Relaxed structures: BaSnO3

A uniaxial stress strained BaSnO3 along [111]. Positive strain is tensile. The atoms and the rest of the lattice relaxed, so that the only stress is the imposed one.

BaSnO3 (Pm-3m), -1% uniaxial strain along [111], relaxed in PBEsol (Quantum ESPRESSO):
{"group": "R-3m", "cell": {"a": 5.852, "c": 7.078}, "sites": [["Ba", "3b", 0, 0, 0.5], ["O", "9d", 0, 0.5, 0.5], ["Sn", "3a", 0, 0, 0]]}

BaSnO3 (Pm-3m), -0.5% uniaxial strain along [111], relaxed in PBEsol (Quantum ESPRESSO):
{"group": "R-3m", "cell": {"a": 5.845, "c": 7.114}, "sites": [["Ba", "3b", 0, 0, 0.5], ["O", "9d", 0, 0.5, 0.5], ["Sn", "3a", 0, 0, 0]]}

BaSnO3 (Pm-3m), +0.5% uniaxial strain along [111], relaxed in PBEsol (Quantum ESPRESSO):
{"group": "R-3m", "cell": {"a": 5.831, "c": 7.185}, "sites": [["Ba", "3b", 0, 0, 0.5], ["O", "9d", 0, 0.5, 0.5], ["Sn", "3a", 0, 0, 0]]}

BaSnO3 (Pm-3m), +1% uniaxial strain along [111], relaxed in PBEsol (Quantum ESPRESSO):
{"group": "R-3m", "cell": {"a": 5.824, "c": 7.221}, "sites": [["Ba", "3b", 0, 0, 0.5], ["O", "9d", 0, 0.5, 0.5], ["Sn", "3a", 0, 0, 0]]}

BaSnO3 (Pm-3m), +1% uniaxial strain along [111], other dimensions held, relaxed in PBEsol (Quantum ESPRESSO):
{"group": "R-3m", "cell": {"a": 5.838, "c": 7.221}, "sites": [["Ba", "3b", 0, 0, 0.5], ["O", "9d", 0, 0.5, 0.5], ["Sn", "3a", 0, 0, 0]]}
